Relaxed structures: Hf3S5Te

Biaxial strain was applied to Hf3S5Te in the (0001) plane. Positive strain is tensile. Indices refer to the conventional cell of the ordered crystal (P3m1). The atoms and the rest of the lattice relaxed, so that the only stress is the imposed one.

Hf3S5Te (P3m1), relaxed in rev-vdW-DF2 (VASP):
{"group": "P3m1", "cell": {"a": 3.65, "c": 18.055}, "sites": [["Hf", "1a", 0, 0, 0.3434], ["Hf", "1a", 0, 0, 0.6643], ["Hf", "1a", 0, 0, 0.9814], ["S", "1b", "1/3", "2/3", 0.4228], ["S", "1b", "1/3", "2/3", 0.7441], ["S", "1c", "2/3", "1/3", 0.2631], ["S", "1c", "2/3", "1/3", 0.5847], ["S", "1c", "2/3", "1/3", 0.9058], ["Te", "1b", "1/3", "2/3", 0.0905]]}

Hf3S5Te (P3m1), relaxed in BEEF-vdW (VASP):
{"group": "P3m1", "cell": {"a": 3.695, "c": 19.467}, "sites": [["Hf", "1a", 0, 0, 0.3435], ["Hf", "1a", 0, 0, 0.6647], ["Hf", "1a", 0, 0, 0.9814], ["S", "1b", "1/3", "2/3", 0.4165], ["S", "1b", "1/3", "2/3", 0.738], ["S", "1c", "2/3", "1/3", 0.27], ["S", "1c", "2/3", "1/3", 0.5916], ["S", "1c", "2/3", "1/3", 0.9121], ["Te", "1b", "1/3", "2/3", 0.0822]]}

Hf3S5Te (P3m1), +1.2% biaxial strain in the (0001) plane, relaxed in r2SCAN+D3(BJ) (VASP):
{"group": "P3m1", "cell": {"a": 3.711, "c": 18.036}, "sites": [["Hf", "1a", 0, 0, 0.3432], ["Hf", "1a", 0, 0, 0.6645], ["Hf", "1a", 0, 0, 0.9816], ["S", "1b", "1/3", "2/3", 0.4202], ["S", "1b", "1/3", "2/3", 0.7418], ["S", "1c", "2/3", "1/3", 0.2657], ["S", "1c", "2/3", "1/3", 0.5874], ["S", "1c", "2/3", "1/3", 0.9085], ["Te", "1b", "1/3", "2/3", 0.0872]]}

Hf3S5Te (P3m1), +1.2% biaxial strain in the (0001) plane, relaxed in rev-vdW-DF2 (VASP):
{"group": "P3m1", "cell": {"a": 3.693, "c": 17.952}, "sites": [["Hf", "1a", 0, 0, 0.3433], ["Hf", "1a", 0, 0, 0.6642], ["Hf", "1a", 0, 0, 0.9814], ["S", "1b", "1/3", "2/3", 0.422], ["S", "1b", "1/3", "2/3", 0.7434], ["S", "1c", "2/3", "1/3", 0.2637], ["S", "1c", "2/3", "1/3", 0.5854], ["S", "1c", "2/3", "1/3", 0.9067], ["Te", "1b", "1/3", "2/3", 0.0899]]}

Hf3S5Te (P3m1), +1.2% biaxial strain in the (0001) plane, relaxed in BEEF-vdW (VASP):
{"group": "P3m1", "cell": {"a": 3.739, "c": 19.309}, "sites": [["Hf", "1a", 0, 0, 0.3431], ["Hf", "1a", 0, 0, 0.6645], ["Hf", "1a", 0, 0, 0.9818], ["S", "1b", "1/3", "2/3", 0.4157], ["S", "1b", "1/3", "2/3", 0.7374], ["S", "1c", "2/3", "1/3", 0.2701], ["S", "1c", "2/3", "1/3", 0.5919], ["S", "1c", "2/3", "1/3", 0.9132], ["Te", "1b", "1/3", "2/3", 0.0823]]}

Hf3S5Te (P3m1), +2.4% biaxial strain in the (0001) plane, relaxed in r2SCAN+D3(BJ) (VASP):
{"group": "P3m1", "cell": {"a": 3.755, "c": 17.933}, "sites": [["Hf", "1a", 0, 0, 0.3432], ["Hf", "1a", 0, 0, 0.6644], ["Hf", "1a", 0, 0, 0.9815], ["S", "1b", "1/3", "2/3", 0.4195], ["S", "1b", "1/3", "2/3", 0.741], ["S", "1c", "2/3", "1/3", 0.2664], ["S", "1c", "2/3", "1/3", 0.588], ["S", "1c", "2/3", "1/3", 0.9092], ["Te", "1b", "1/3", "2/3", 0.0867]]}

Hf3S5Te (P3m1), +2.4% biaxial strain in the (0001) plane, relaxed in rev-vdW-DF2 (VASP):
{"group": "P3m1", "cell": {"a": 3.737, "c": 17.838}, "sites": [["Hf", "1a", 0, 0, 0.3431], ["Hf", "1a", 0, 0, 0.6642], ["Hf", "1a", 0, 0, 0.9815], ["S", "1b", "1/3", "2/3", 0.4212], ["S", "1b", "1/3", "2/3", 0.7427], ["S", "1c", "2/3", "1/3", 0.2643], ["S", "1c", "2/3", "1/3", 0.5861], ["S", "1c", "2/3", "1/3", 0.9077], ["Te", "1b", "1/3", "2/3", 0.0892]]}

Hf3S5Te (P3m1), +2.4% biaxial strain in the (0001) plane, relaxed in BEEF-vdW (VASP):
{"group": "P3m1", "cell": {"a": 3.783, "c": 19.205}, "sites": [["Hf", "1a", 0, 0, 0.3432], ["Hf", "1a", 0, 0, 0.6645], ["Hf", "1a", 0, 0, 0.9816], ["S", "1b", "1/3", "2/3", 0.4151], ["S", "1b", "1/3", "2/3", 0.7367], ["S", "1c", "2/3", "1/3", 0.2709], ["S", "1c", "2/3", "1/3", 0.5926], ["S", "1c", "2/3", "1/3", 0.9139], ["Te", "1b", "1/3", "2/3", 0.0816]]}

Hf3S5Te (P3m1), +3.6% biaxial strain in the (0001) plane, relaxed in r2SCAN+D3(BJ) (VASP):
{"group": "P3m1", "cell": {"a": 3.799, "c": 17.82}, "sites": [["Hf", "1a", 0, 0, 0.3432], ["Hf", "1a", 0, 0, 0.6643], ["Hf", "1a", 0, 0, 0.9814], ["S", "1b", "1/3", "2/3", 0.4188], ["S", "1b", "1/3", "2/3", 0.7402], ["S", "1c", "2/3", "1/3", 0.2672], ["S", "1c", "2/3", "1/3", 0.5886], ["S", "1c", "2/3", "1/3", 0.9099], ["Te", "1b", "1/3", "2/3", 0.0863]]}

Hf3S5Te (P3m1), +3.6% biaxial strain in the (0001) plane, relaxed in rev-vdW-DF2 (VASP):
{"group": "P3m1", "cell": {"a": 3.781, "c": 17.724}, "sites": [["Hf", "1a", 0, 0, 0.3431], ["Hf", "1a", 0, 0, 0.6642], ["Hf", "1a", 0, 0, 0.9814], ["S", "1b", "1/3", "2/3", 0.4205], ["S", "1b", "1/3", "2/3", 0.7419], ["S", "1c", "2/3", "1/3", 0.2651], ["S", "1c", "2/3", "1/3", 0.5867], ["S", "1c", "2/3", "1/3", 0.9084], ["Te", "1b", "1/3", "2/3", 0.0887]]}

Hf3S5Te (P3m1), +3.6% biaxial strain in the (0001) plane, relaxed in BEEF-vdW (VASP):
{"group": "P3m1", "cell": {"a": 3.827, "c": 19.087}, "sites": [["Hf", "1a", 0, 0, 0.3435], ["Hf", "1a", 0, 0, 0.6644], ["Hf", "1a", 0, 0, 0.9813], ["S", "1b", "1/3", "2/3", 0.4147], ["S", "1b", "1/3", "2/3", 0.7359], ["S", "1c", "2/3", "1/3", 0.2718], ["S", "1c", "2/3", "1/3", 0.5931], ["S", "1c", "2/3", "1/3", 0.9143], ["Te", "1b", "1/3", "2/3", 0.081]]}

Hf3S5Te (P3m1), +3.6% biaxial strain in the (0001) plane, other dimensions held, relaxed in r2SCAN+D3(BJ) (VASP):
{"group": "P3m1", "cell": {"a": 3.799, "c": 18.136}, "sites": [["Hf", "1a", 0, 0, 0.3431], ["Hf", "1a", 0, 0, 0.6644], ["Hf", "1a", 0, 0, 0.9816], ["S", "1b", "1/3", "2/3", 0.4176], ["S", "1b", "1/3", "2/3", 0.7391], ["S", "1c", "2/3", "1/3", 0.2683], ["S", "1c", "2/3", "1/3", 0.5899], ["S", "1c", "2/3", "1/3", 0.9112], ["Te", "1b", "1/3", "2/3", 0.0848]]}

Hf3S5Te (P3m1), +3.6% biaxial strain in the (0001) plane, other dimensions held, relaxed in rev-vdW-DF2 (VASP):
{"group": "P3m1", "cell": {"a": 3.781, "c": 18.055}, "sites": [["Hf", "1a", 0, 0, 0.3429], ["Hf", "1a", 0, 0, 0.6644], ["Hf", "1a", 0, 0, 0.9815], ["S", "1b", "1/3", "2/3", 0.4191], ["S", "1b", "1/3", "2/3", 0.7409], ["S", "1c", "2/3", "1/3", 0.2662], ["S", "1c", "2/3", "1/3", 0.5882], ["S", "1c", "2/3", "1/3", 0.9098], ["Te", "1b", "1/3", "2/3", 0.0871]]}

Hf3S5Te (P3m1), +3.6% biaxial strain in the (0001) plane, other dimensions held, relaxed in BEEF-vdW (VASP):
{"group": "P3m1", "cell": {"a": 3.827, "c": 19.42}, "sites": [["Hf", "1a", 0, 0, 0.3435], ["Hf", "1a", 0, 0, 0.6648], ["Hf", "1a", 0, 0, 0.9811], ["S", "1b", "1/3", "2/3", 0.4136], ["S", "1b", "1/3", "2/3", 0.7351], ["S", "1c", "2/3", "1/3", 0.273], ["S", "1c", "2/3", "1/3", 0.5946], ["S", "1c", "2/3", "1/3", 0.9152], ["Te", "1b", "1/3", "2/3", 0.0792]]}
